Relaxed structures: SrCaO2

In SrCaO2, every Ca atom was replaced by Zn, Cd or Pb. Each began in the structure of SrCaO2, and the atoms and the lattice relaxed within its symmetry.

SrCdO2 (P4/mmm), held on the lattice of SrCaO2, relaxed in PBEsol (VASP):
{"group": "P4/mmm", "cell": {"a": 3.519, "c": 4.971}, "sites": [["Cd", "1b", 0, 0, 0.5], ["O", "1a", 0, 0, 0], ["O", "1d", 0.5, 0.5, 0.5], ["Sr", "1c", 0.5, 0.5, 0]]}
